Computed properties of Hf3VO8 (Cmmm)

Hf3VO8 was built from Hf3TiO8 (Cmmm; itself made from HfO2 by substitution) by replacing Ti by V.

Structure relaxed by PBEsol in the program VASP. Relaxed separately: the machine-learned potential PET-OMat-S.

Computing times, on virtual CPUs of a shared server
Method | k-points | One run
PBEsol (VASP) | 5×5×8 | 2.8 min on 6 CPUs
PET-OMat-S | n/a | under 1 s on 1 CPU
One run is the wall time to compute the 12-atom cell from scratch, at fixed geometry with those k-points, plus any analysis of its bands, orbitals and charges, which differs between methods.

A machine-learned potential finds that this structure, once disturbed, distorts and gains at least 67 meV per atom. PBEsol often misses the gap of magnetic compounds like this one. The spins were started parallel, and another order may lie lower.

Method | Formation energy (eV/atom) | Spin moment per atom (μB) | Volume per atom (Å³) | Bulk modulus (GPa)
PBEsol | −3.206 | 0.08 | 10.11 | n/a
PET-OMat-S | n/a | n/a | 10.50 | 256

It has no band gap in PBEsol, and the states at the Fermi level are mainly V d.

At 0 K, PET-OMat-S finds it unstable, with imaginary vibration at the zone centre (down to 213i cm⁻¹).

The crystal is orthorhombic (Cmmm). Its primitive cell in JSON:
{"lattice_angstrom": [[3.5024, -4.9453, 0.0], [3.5024, 4.9453, 0.0], [0.0, 0.0, 3.5015]], "species": ["O", "O", "O", "O", "O", "O", "O", "O", "V", "Hf", "Hf", "Hf"], "fractional": [[0.6265, 0.3735, 0.0], [0.8822, 0.1178, 0.0], [0.6348, 0.8805, 0.5], [0.8805, 0.6348, 0.5], [0.1178, 0.8822, 0.0], [0.3735, 0.6265, 0.0], [0.1195, 0.3652, 0.5], [0.3652, 0.1195, 0.5], [0.0, 0.0, 0.5], [0.0, 0.5, 0.0], [0.5, 0.0, 0.0], [0.5, 0.5, 0.5]]}